Computed properties of W3MoGeSi7 (Amm2)

The starting structure is that of WSi2 (I4/mmm), with 1/8 of the Si replaced by Ge and 1/4 of the W replaced by Mo in one ordered arrangement.

Structure relaxed by r2SCAN in the program VASP. Relaxed separately: the machine-learned potential PET-OMat-S.

Computing times, on virtual CPUs of a shared server
Method | k-points | One run
r2SCAN (VASP) | 10×6×6 | not given
r2SCAN (GPAW) | 10×6×6 | 7.2 min on 8 CPUs
revTPSS (VASP) | 10×6×6 | not given
PET-OMat-S | n/a | under 1 s on 1 CPU
One run is the wall time to compute the 12-atom cell from scratch, at fixed geometry with those k-points, plus any analysis of its bands, orbitals and charges, which differs between methods.

The density of states is a broadened average over interpolated bands, and can be 20% or more from the value at the Fermi level itself.

Orthorhombic, Amm2 (No. 38), with a = 3.225 Å, b = 6.457 Å, c = 15.702 Å
Si 4d (0, 0.245, 0.0809), 4d (0, 0.248, 0.4173), 2b (1/2, 0, 0.3332), 2b (1/2, 0, 0.1684), 2b (1/2, 0, 0.8337)
Ge 2b (1/2, 0, 0.6669)
Mo 2b (1/2, 0, 0.4990)
W 4d (0, 0.247, 0.2514), 2b (1/2, 0, 0.9997)

Formation energy (eV/atom): r2SCAN gives −0.283, PET-OMat-S gives −0.308
Volume per atom (Å³): r2SCAN gives 13.62, PET-OMat-S gives 13.86
Bulk modulus (GPa): PET-OMat-S gives 205
Density of states within 0.4 eV of E_F (states/eV per atom): r2SCAN gives 0.11

It has no band gap in r2SCAN, and the states at the Fermi level are mainly W d and Mo d.

At 0 K, PET-OMat-S finds no imaginary vibration in a supercell of 48 atoms.